Relaxed structures: Zr8N3O2

Films of Zr8N3O2 were cut with (100) or (110) faces. Each has the bulk's composition, and bare surfaces. Indices refer to the conventional cell of the ordered crystal (C2/m). The in-plane lattice was held at the bulk's, and all atoms relaxed.

The (100) surface of Zr8N3O2 (C2/m), 15.6 Å film, relaxed in r2SCAN:
39
Lattice="6.5346 0 0 0 5.6246 0 0 0 28.457" pbc="T T F"
O 0 0.002 6.724
Zr 0 1.81 7.706
Zr 1.603 4.674 7.672
Zr 4.931 4.674 7.672
Zr 3.267 1.893 7.793
N 3.267 0 8.931
N 1.68 2.761 9.005
N 4.854 2.761 9.005
Zr 0 3.681 10.21
Zr 3.267 3.773 10.216
Zr 1.66 0.905 10.285
Zr 4.875 0.905 10.285
O 0 5.566 11.511
O 3.267 5.514 11.691
Zr 1.595 4.57 12.936
Zr 4.939 4.57 12.936
Zr 0 1.747 12.962
Zr 3.267 1.767 12.973
N 1.614 2.694 14.229
N 4.92 2.694 14.229
N 0 5.507 14.229
Zr 1.595 0.819 15.522
Zr 4.939 0.819 15.522
Zr 0 3.641 15.495
Zr 3.267 3.622 15.484
O 3.267 5.5 16.766
O 0 5.448 16.946
Zr 3.267 1.616 18.242
Zr 0 1.708 18.248
Zr 1.66 4.484 18.172
Zr 4.875 4.484 18.172
N 1.68 2.628 19.452
N 4.854 2.628 19.452
N 3.267 5.389 19.526
Zr 3.267 3.496 20.664
Zr 1.603 0.714 20.785
Zr 4.931 0.714 20.785
Zr 0 3.578 20.751
O 0 5.387 21.733

The (100) surface of Zr8N3O2 (C2/m), 15.6 Å film, relaxed in PBEsol:
39
Lattice="6.4718 0 0 0 5.5691 0 0 0 28.457" pbc="T T F"
O 0 5.563 6.77
Zr 1.594 4.617 7.724
Zr 4.878 4.617 7.724
Zr 0 1.795 7.751
Zr 3.236 1.861 7.83
N 1.653 2.73 9.04
N 4.819 2.73 9.04
N 3.236 5.558 8.97
Zr 0 3.636 10.243
Zr 3.236 3.727 10.24
Zr 1.648 0.889 10.313
Zr 4.824 0.889 10.313
O 0 5.507 11.528
O 3.236 5.463 11.711
Zr 1.581 4.524 12.938
Zr 4.891 4.524 12.938
Zr 0 1.726 12.975
Zr 3.236 1.754 12.978
N 1.605 2.668 14.229
N 4.866 2.668 14.229
N 0 5.452 14.229
Zr 1.581 0.812 15.519
Zr 4.891 0.812 15.519
Zr 0 3.609 15.482
Zr 3.236 3.581 15.479
O 3.236 5.442 16.746
O 0 5.398 16.929
Zr 1.648 4.446 18.144
Zr 4.824 4.446 18.144
Zr 3.236 1.608 18.217
Zr 0 1.7 18.214
N 1.653 2.605 19.417
N 4.819 2.605 19.417
N 3.236 5.347 19.487
Zr 3.236 3.475 20.627
Zr 1.594 0.718 20.733
Zr 4.878 0.718 20.733
Zr 0 3.54 20.707
O 0 5.342 21.687
